Trigonal RbKBaSrCl6 from first principles

RbKBaSrCl6 was built from K2BaSrI6 (R3) by replacing 50% of the K by Rb in an ordered pattern, then replacing I by Cl.

Structure relaxed by r2SCAN in our DFT code. Also run on that structure: the hybrid HSE06 (our DFT code). Relaxed separately: PBEsol (our DFT code).

Computing times, on virtual CPUs of a shared AMD EPYC server
Method | k-points | One run
r2SCAN (our DFT code) | 4×4×4 | 61 s on 1 CPU
PBEsol (our DFT code) | 4×4×4 | 31 s on 1 CPU
LAK (VASP) | 4×4×4 | not given
MS-PBEl (VASP) | 4×4×4 | not given
HSE06 (our DFT code) | 2×2×2 | 45 s on 1 CPU
DD-r2SCANH (our DFT code) | 2×2×2 | 1.8 min on 1 CPU
HSE06+BSE (VASP) | 3×3×3 | not given
One run is the wall time to compute the 10-atom cell from scratch, at fixed geometry with those k-points, plus any analysis of its bands, orbitals and charges, which differs between methods. One run of DD-r2SCANH (our DFT code) leaves out the run for its permittivity. The time of a method with +BSE in its name includes its semilocal bands and screening, but not the run whose gap it borrows.

The crystal is trigonal (R3). Its primitive cell in fractional coordinates:
a, b, c = 8.074, 8.074, 8.074 Å; α, β, γ = 58.63°, 58.63°, 58.63°
Rb 0.0128 0.0128 0.0128
K 0.5074 0.5074 0.5074
Sr 0.2948 0.2948 0.2948
Cl 0.5691 0.9329 0.1739
Cl 0.9329 0.1739 0.5691
Cl 0.1739 0.5691 0.9329
Cl 0.431 0.0928 0.6461
Cl 0.0928 0.6461 0.431
Cl 0.6461 0.431 0.0928
Ba 0.795 0.795 0.795

Property | Method and value
Band gap (eV) | r2SCAN gives 5.89, HSE06 gives 6.55, PBEsol gives 5.26
Formation energy (eV/atom) | r2SCAN gives −2.593, PBEsol gives −2.328
Volume per atom (Å³) | r2SCAN gives 36.05, PBEsol gives 34.90
Mean static permittivity | r2SCAN gives 5.5, PBEsol gives 5.9
Bulk modulus (GPa) | PBEsol gives 20
Harmonic-mean electron mass (m_e) | r2SCAN gives 0.469, PBEsol gives 0.448

In r2SCAN the gap is nearly direct; the valence edge is mainly Cl p. Local-orbital LDA in the program SIESTA disagrees on the volume per atom, giving 31.22 Å³. The hybrid DD-r2SCANH in our DFT code disagrees on the band gap, giving 8.83 eV. Excitons were added by the Bethe-Salpeter equation (HSE06+BSE, in VASP), on PBEsol bands moved rigidly to the gap of HSE06. The equation's k-mesh and limited bands can put its refractive index 5% off, or 10% near the absorption edge. HSE06's gap is often 1 to 3 eV too narrow in a wide-gap crystal, and about 1 eV in a thin film, which puts the excitons too low by as much, and an index up to 15% too high. In HSE06+BSE, the mean refractive index at 589 nm is 1.73.

At 0 K, r2SCAN finds no imaginary vibration at the zone centre.